Relaxed structures: Ru4Ir3

A uniaxial stress strained Ru4Ir3 along [11-20]. Positive strain is tensile. The atoms and the rest of the lattice relaxed, so that the only stress is the imposed one.

Ru4Ir3 (P3m1), relaxed in PBEsol (VASP):
{"group": "P3m1", "cell": {"a": 2.707, "c": 30.113}, "sites": [["Ir", "1a", 0, 0, 0.2482], ["Ir", "1a", 0, 0, 0.3905], ["Ir", "1a", 0, 0, 0.5384], ["Ir", "1a", 0, 0, 0.9644], ["Ir", "1c", "2/3", "1/3", 0.4645], ["Ir", "1c", "2/3", "1/3", 0.7511], ["Ru", "1a", 0, 0, 0.1063], ["Ru", "1a", 0, 0, 0.6788], ["Ru", "1a", 0, 0, 0.8233], ["Ru", "1c", "2/3", "1/3", 0.0368], ["Ru", "1c", "2/3", "1/3", 0.176], ["Ru", "1c", "2/3", "1/3", 0.3197], ["Ru", "1c", "2/3", "1/3", 0.6098], ["Ru", "1c", "2/3", "1/3", 0.8923]]}

Ru4Ir3 (P3m1), -1.5% uniaxial strain along [11-20], relaxed in PBEsol (VASP):
{"group": "Cm", "cell": {"a": 4.708, "b": 2.667, "c": 30.208, "beta": 90.01}, "sites": [["Ir", "2a", 0.0005, 0, 0.6096], ["Ir", "2a", 0.0005, 0, 0.0356], ["Ir", "2a", 0.0006, 0, 0.7519], ["Ir", "2a", 0.0006, 0, 0.4616], ["Ir", "2a", 0.3326, 0, 0.2488], ["Ir", "2a", 0.3334, 0, 0.5355], ["Ru", "2a", 0.0004, 0, 0.8938], ["Ru", "2a", 0.0005, 0, 0.1766], ["Ru", "2a", 0.0006, 0, 0.3212], ["Ru", "2a", 0.3325, 0, 0.9632], ["Ru", "2a", 0.3326, 0, 0.8241], ["Ru", "2a", 0.3327, 0, 0.1077], ["Ru", "2a", 0.3329, 0, 0.3901], ["Ru", "2a", 0.3329, 0, 0.6804]]}

Ru4Ir3 (P3m1), -0.75% uniaxial strain along [11-20], relaxed in PBEsol (VASP):
{"group": "Cm", "cell": {"a": 4.699, "b": 2.687, "c": 30.161, "beta": 90.0}, "sites": [["Ir", "2a", 0.0002, 0, 0.4616], ["Ir", "2a", 0.0003, 0, 0.0356], ["Ir", "2a", 0.0004, 0, 0.6095], ["Ir", "2a", 0.0004, 0, 0.7518], ["Ir", "2a", 0.3329, 0, 0.2489], ["Ir", "2a", 0.3335, 0, 0.5355], ["Ru", "2a", 0.0001, 0, 0.3212], ["Ru", "2a", 0.0002, 0, 0.1767], ["Ru", "2a", 0.0003, 0, 0.8937], ["Ru", "2a", 0.333, 0, 0.3901], ["Ru", "2a", 0.333, 0, 0.1077], ["Ru", "2a", 0.333, 0, 0.9632], ["Ru", "2a", 0.3331, 0, 0.824], ["Ru", "2a", 0.3332, 0, 0.6803]]}

Ru4Ir3 (P3m1), +0.75% uniaxial strain along [11-20], relaxed in PBEsol (VASP):
{"group": "Cm", "cell": {"a": 4.68, "b": 2.728, "c": 30.065, "beta": 90.0}, "sites": [["Ir", "2a", 0.0002, 0, 0.6094], ["Ir", "2a", 0.0003, 0, 0.7518], ["Ir", "2a", 0.0003, 0, 0.4617], ["Ir", "2a", 0.0003, 0, 0.0356], ["Ir", "2a", 0.1663, 0.5, 0.2489], ["Ir", "2a", 0.1666, 0.5, 0.5355], ["Ru", "2a", 0.0002, 0, 0.1767], ["Ru", "2a", 0.0003, 0, 0.3213], ["Ru", "2a", 0.0003, 0, 0.8937], ["Ru", "2a", 0.1663, 0.5, 0.9632], ["Ru", "2a", 0.1664, 0.5, 0.1077], ["Ru", "2a", 0.1664, 0.5, 0.824], ["Ru", "2a", 0.1664, 0.5, 0.3902], ["Ru", "2a", 0.1664, 0.5, 0.6803]]}

Ru4Ir3 (P3m1), +1.5% uniaxial strain along [11-20], relaxed in PBEsol (VASP):
{"group": "Cm", "cell": {"a": 4.67, "b": 2.748, "c": 30.017, "beta": 90.01}, "sites": [["Ir", "2a", 0.0004, 0, 0.6094], ["Ir", "2a", 0.0005, 0, 0.7517], ["Ir", "2a", 0.0006, 0, 0.4617], ["Ir", "2a", 0.0006, 0, 0.0357], ["Ir", "2a", 0.1659, 0.5, 0.2489], ["Ir", "2a", 0.1666, 0.5, 0.5355], ["Ru", "2a", 0.0005, 0, 0.1767], ["Ru", "2a", 0.0005, 0, 0.8937], ["Ru", "2a", 0.0005, 0, 0.3213], ["Ru", "2a", 0.166, 0.5, 0.9633], ["Ru", "2a", 0.166, 0.5, 0.824], ["Ru", "2a", 0.1661, 0.5, 0.1077], ["Ru", "2a", 0.1662, 0.5, 0.6802], ["Ru", "2a", 0.1662, 0.5, 0.3902]]}

Ru4Ir3 (P3m1), +1.5% uniaxial strain along [11-20], other dimensions held, relaxed in PBEsol (VASP):
{"group": "Cm", "cell": {"a": 4.689, "b": 2.748, "c": 30.113, "beta": 90.0}, "sites": [["Ir", "2a", 0.0003, 0, 0.3906], ["Ir", "2a", 0.0004, 0, 0.2483], ["Ir", "2a", 0.0004, 0, 0.5383], ["Ir", "2a", 0.0005, 0, 0.9643], ["Ir", "2a", 0.1661, 0.5, 0.7511], ["Ir", "2a", 0.1666, 0.5, 0.4645], ["Ru", "2a", 0.0003, 0, 0.8233], ["Ru", "2a", 0.0004, 0, 0.6787], ["Ru", "2a", 0.0004, 0, 0.1063], ["Ru", "2a", 0.1662, 0.5, 0.0368], ["Ru", "2a", 0.1662, 0.5, 0.176], ["Ru", "2a", 0.1662, 0.5, 0.8923], ["Ru", "2a", 0.1663, 0.5, 0.3198], ["Ru", "2a", 0.1663, 0.5, 0.6098]]}
